Relaxed structures: LuSb2O4Cl

In LuSb2O4Cl, every Lu atom was replaced by Sc, Y or La. Each began in the structure of LuSb2O4Cl, and the atoms and the lattice relaxed within its symmetry.

LuSb2O4Cl (P4/mmm), relaxed in WC (GPAW):
{"group": "P4/mmm", "cell": {"a": 3.733, "c": 8.577}, "sites": [["Cl", "1b", 0, 0, 0.5], ["Lu", "1a", 0, 0, 0], ["O", "4i", 0, 0.5, 0.1587], ["Sb", "2h", 0.5, 0.5, 0.2826]]}

LuSb2O4Cl (P4/mmm), relaxed in LAK (VASP):
{"group": "P4/mmm", "cell": {"a": 3.771, "c": 8.955}, "sites": [["Cl", "1b", 0, 0, 0.5], ["Lu", "1a", 0, 0, 0], ["O", "4i", 0, 0.5, 0.154], ["Sb", "2h", 0.5, 0.5, 0.2724]]}

LuSb2O4Cl (P4/mmm), relaxed in HSE06 (VASP):
{"group": "P4/mmm", "cell": {"a": 3.742, "c": 8.721}, "sites": [["Cl", "1b", 0, 0, 0.5], ["Lu", "1a", 0, 0, 0], ["O", "4i", 0, 0.5, 0.1578], ["Sb", "2h", 0.5, 0.5, 0.2783]]}

ScSb2O4Cl (P4/mmm), relaxed in PBEsol (VASP):
{"group": "P4/mmm", "cell": {"a": 3.671, "c": 8.489}, "sites": [["Cl", "1b", 0, 0, 0.5], ["O", "4i", 0, 0.5, 0.151], ["Sb", "2h", 0.5, 0.5, 0.2791], ["Sc", "1a", 0, 0, 0]]}

ScSb2O4Cl (P4/mmm), relaxed in WC (GPAW):
{"group": "P4/mmm", "cell": {"a": 3.667, "c": 8.496}, "sites": [["Cl", "1b", 0, 0, 0.5], ["O", "4i", 0, 0.5, 0.1507], ["Sb", "2h", 0.5, 0.5, 0.2783], ["Sc", "1a", 0, 0, 0]]}

ScSb2O4Cl (P4/mmm), relaxed in LAK (VASP):
{"group": "P4/mmm", "cell": {"a": 3.705, "c": 8.884}, "sites": [["Cl", "1b", 0, 0, 0.5], ["O", "4i", 0, 0.5, 0.1467], ["Sb", "2h", 0.5, 0.5, 0.2681], ["Sc", "1a", 0, 0, 0]]}

ScSb2O4Cl (P4/mmm), relaxed in HSE06 (VASP):
{"group": "P4/mmm", "cell": {"a": 3.674, "c": 8.639}, "sites": [["Cl", "1b", 0, 0, 0.5], ["O", "4i", 0, 0.5, 0.1495], ["Sb", "2h", 0.5, 0.5, 0.2739], ["Sc", "1a", 0, 0, 0]]}

YSb2O4Cl (P4/mmm), relaxed in r2SCAN (VASP):
{"group": "P4/mmm", "cell": {"a": 3.769, "c": 8.773}, "sites": [["Cl", "1b", 0, 0, 0.5], ["O", "4i", 0, 0.5, 0.16], ["Sb", "2h", 0.5, 0.5, 0.2791], ["Y", "1a", 0, 0, 0]]}

YSb2O4Cl (P4/mmm), relaxed in WC (GPAW):
{"group": "P4/mmm", "cell": {"a": 3.753, "c": 8.602}, "sites": [["Cl", "1b", 0, 0, 0.5], ["O", "4i", 0, 0.5, 0.1614], ["Sb", "2h", 0.5, 0.5, 0.2837], ["Y", "1a", 0, 0, 0]]}

YSb2O4Cl (P4/mmm), relaxed in LAK (VASP):
{"group": "P4/mmm", "cell": {"a": 3.797, "c": 8.997}, "sites": [["Cl", "1b", 0, 0, 0.5], ["O", "4i", 0, 0.5, 0.1577], ["Sb", "2h", 0.5, 0.5, 0.2742], ["Y", "1a", 0, 0, 0]]}

YSb2O4Cl (P4/mmm), relaxed in HSE06 (VASP):
{"group": "P4/mmm", "cell": {"a": 3.759, "c": 8.752}, "sites": [["Cl", "1b", 0, 0, 0.5], ["O", "4i", 0, 0.5, 0.1599], ["Sb", "2h", 0.5, 0.5, 0.2791], ["Y", "1a", 0, 0, 0]]}

LaSb2O4Cl (P4/mmm), relaxed in r2SCAN (VASP):
{"group": "P4/mmm", "cell": {"a": 3.85, "c": 8.985}, "sites": [["Cl", "1b", 0, 0, 0.5], ["La", "1a", 0, 0, 0], ["O", "4i", 0, 0.5, 0.173], ["Sb", "2h", 0.5, 0.5, 0.2854]]}

LaSb2O4Cl (P4/mmm), relaxed in WC (GPAW):
{"group": "P4/mmm", "cell": {"a": 3.837, "c": 8.821}, "sites": [["Cl", "1b", 0, 0, 0.5], ["La", "1a", 0, 0, 0], ["O", "4i", 0, 0.5, 0.175], ["Sb", "2h", 0.5, 0.5, 0.2899]]}

LaSb2O4Cl (P4/mmm), relaxed in LAK (VASP):
{"group": "P4/mmm", "cell": {"a": 3.882, "c": 9.201}, "sites": [["Cl", "1b", 0, 0, 0.5], ["La", "1a", 0, 0, 0], ["O", "4i", 0, 0.5, 0.1708], ["Sb", "2h", 0.5, 0.5, 0.2812]]}

ScSb2O4Cl (P4/mmm), held on the lattice of LuSb2O4Cl, relaxed in r2SCAN (VASP):
{"group": "P4/mmm", "cell": {"a": 3.743, "c": 8.742}, "sites": [["Cl", "1b", 0, 0, 0.5], ["O", "4i", 0, 0.5, 0.1481], ["Sb", "2h", 0.5, 0.5, 0.2694], ["Sc", "1a", 0, 0, 0]]}

ScSb2O4Cl (P4/mmm), held on the lattice of LuSb2O4Cl, relaxed in PBEsol (VASP):
{"group": "P4/mmm", "cell": {"a": 3.735, "c": 8.57}, "sites": [["Cl", "1b", 0, 0, 0.5], ["O", "4i", 0, 0.5, 0.1497], ["Sb", "2h", 0.5, 0.5, 0.2749], ["Sc", "1a", 0, 0, 0]]}

ScSb2O4Cl (P4/mmm), held on the lattice of LuSb2O4Cl, relaxed in WC (GPAW):
{"group": "P4/mmm", "cell": {"a": 3.733, "c": 8.577}, "sites": [["Cl", "1b", 0, 0, 0.5], ["O", "4i", 0, 0.5, 0.1494], ["Sb", "2h", 0.5, 0.5, 0.274], ["Sc", "1a", 0, 0, 0]]}

ScSb2O4Cl (P4/mmm), held on the lattice of LuSb2O4Cl, relaxed in LAK (VASP):
{"group": "P4/mmm", "cell": {"a": 3.771, "c": 8.953}, "sites": [["Cl", "1b", 0, 0, 0.5], ["O", "4i", 0, 0.5, 0.1457], ["Sb", "2h", 0.5, 0.5, 0.2646], ["Sc", "1a", 0, 0, 0]]}

ScSb2O4Cl (P4/mmm), held on the lattice of LuSb2O4Cl, relaxed in HSE06 (VASP):
{"group": "P4/mmm", "cell": {"a": 3.742, "c": 8.721}, "sites": [["Cl", "1b", 0, 0, 0.5], ["O", "4i", 0, 0.5, 0.1482], ["Sb", "2h", 0.5, 0.5, 0.2694], ["Sc", "1a", 0, 0, 0]]}
